Relaxed structures: GeS2

Films of GeS2 with (010) faces were cut to different thicknesses. Each has the bulk's composition, and bare surfaces. The in-plane lattice was held at the bulk's, and all atoms relaxed.

The (010) surface of GeS2 (Fdd2), 9.4 Å film, relaxed in r2SCAN:
15
Lattice="6.8618 -0.105 0 -2.2419 6.4861 0 0 0 20.9591" pbc="T T F"
S 5.94 2.218 6.543
S 2.433 0.832 7.629
Ge 0.513 1.89 8.235
Ge 4.396 1.879 8.172
S 4.161 3.961 8.892
S 5.815 0.633 9.412
S 0.698 3.763 9.427
Ge 2.636 3.641 10.48
S 3.357 1.838 11.532
S -1.214 5.722 11.547
S 2.464 5.189 12.067
Ge 1.635 1.077 12.724
Ge 0.412 4.763 12.787
S 0.031 2.571 13.33
S 0.253 6.335 14.416

The (010) surface of GeS2 (Fdd2), 15.0 Å film, relaxed in r2SCAN:
24
Lattice="6.8618 -0.105 0 -2.2419 6.4861 0 0 0 26.5959" pbc="T T F"
S -1.153 3.482 6.471
S 2.238 1.606 7.015
Ge 0.29 2.44 7.872
Ge 4.216 2.387 7.853
S 5.65 0.743 8.445
S 0.514 3.923 9.513
S 4.04 3.891 9.469
Ge 2.285 3.167 10.588
S 2.353 0.945 10.795
S 2.514 4.334 12.464
Ge 1.824 0.639 12.936
S -1.123 5.026 13.091
S -0.002 1.783 13.505
Ge 0.703 3.882 13.66
S 3.635 1.091 14.132
S 1.232 4.188 15.801
Ge 1.164 6.41 16.008
S 5.161 0.647 17.127
S 1.635 0.679 17.083
S 4.529 3.986 18.151
Ge 3.095 5.63 18.743
Ge -0.831 5.683 18.724
S 1.117 4.849 19.58
S -0.032 0.239 20.125

The (010) surface of GeS2 (Fdd2), 20.7 Å film, relaxed in r2SCAN:
33
Lattice="6.8618 -0.105 0 -2.2419 6.4861 0 0 0 32.2327" pbc="T T F"
S -0.631 3.367 6.52
S 2.754 1.473 7.021
Ge 4.728 2.249 7.874
Ge 0.805 2.283 7.896
S 6.151 0.583 8.429
S 4.547 3.741 9.504
S 1.018 3.704 9.59
Ge 2.817 2.989 10.642
S 3.027 0.782 10.893
S 2.948 4.129 12.543
Ge 2.183 0.451 12.922
S -0.724 4.82 12.97
S 0.291 1.592 13.228
Ge 1.061 3.648 13.607
S 3.701 0.895 14.479
S 1.602 3.909 15.755
Ge 0.863 5.983 16.116
S -1.338 6.038 16.478
S 4.246 0.5 17.753
Ge -1.418 5.443 18.626
S 3.732 3.964 19.004
S 0.253 4.113 19.263
Ge 2.057 5.405 19.31
S 0.692 0.899 19.69
S 2.108 6.31 21.34
Ge 6.512 0.314 21.59
S -1.351 5.419 22.643
S -0.175 2.297 22.729
S 3.185 2.73 23.804
Ge 4.227 4.668 24.336
Ge 5.212 1.899 24.358
S 2.85 6.267 25.211
S -1.156 3.748 25.713
